Computed properties of CoCuAl2 (P21)

CoCuAl2 was derived from CoPtAl2 (P21; itself made from PtAl by substitution) by replacing Pt by Cu.

Method
VASP relaxed the cell in PBEsol, with PBE PAW potentials (Al, Co, Cu), a 500 eV cutoff, Gaussian smearing of 0.1 eV. That geometry also served for LAK (VASP). A copy was also relaxed with the machine-learned potential PET-OMat-S.

Computing times, on virtual CPUs of a shared Intel Xeon server
Method | k-points | One run
PBEsol (VASP) | 8×8×8 | 2.1 min on 2 CPUs
LAK (VASP) | 8×8×8 | 3.9 min on 6 CPUs
PET-OMat-S | n/a | under 1 s on 1 CPU
One run is the wall time to compute the 8-atom cell from scratch, at fixed geometry with those k-points, plus any analysis of its bands, orbitals and charges, which differs between methods.

The properties listed below are for a state with no moment on Co. The density of states is a broadened average over interpolated bands, and can be 20% or more from the value at the Fermi level itself.

Structure
The crystal is monoclinic (P21). Its primitive cell in extended XYZ format, in Å:
8
Lattice="4.6264 0 0.0141 0 4.6256 0 0.0139 0 4.6102" pbc="T T T"
Al 2.84 0.754 3.962
Al 1.801 3.067 0.662
Al 0.376 3.915 3.054
Al 4.265 1.602 1.57
Co 4.073 3.923 0.722
Co 0.567 1.61 3.902
Cu 1.878 0.66 1.672
Cu 2.762 2.972 2.952

Properties
Property | PBEsol | PET-OMat-S | LAK
Formation energy (eV/atom) | −0.391 | −0.371 | n/a
Volume per atom (Å³) | 12.33 | 12.70 | n/a
Bulk modulus (GPa) | n/a | 137 | n/a
Density of states within 0.4 eV of E_F (states/eV per atom) | 0.40 | n/a | 0.31

It has no band gap in PBEsol. The force field EAM has no result, as it relaxes the crystal to another structure.

Stability
At 0 K, PET-OMat-S finds no imaginary vibration in a supercell of 64 atoms.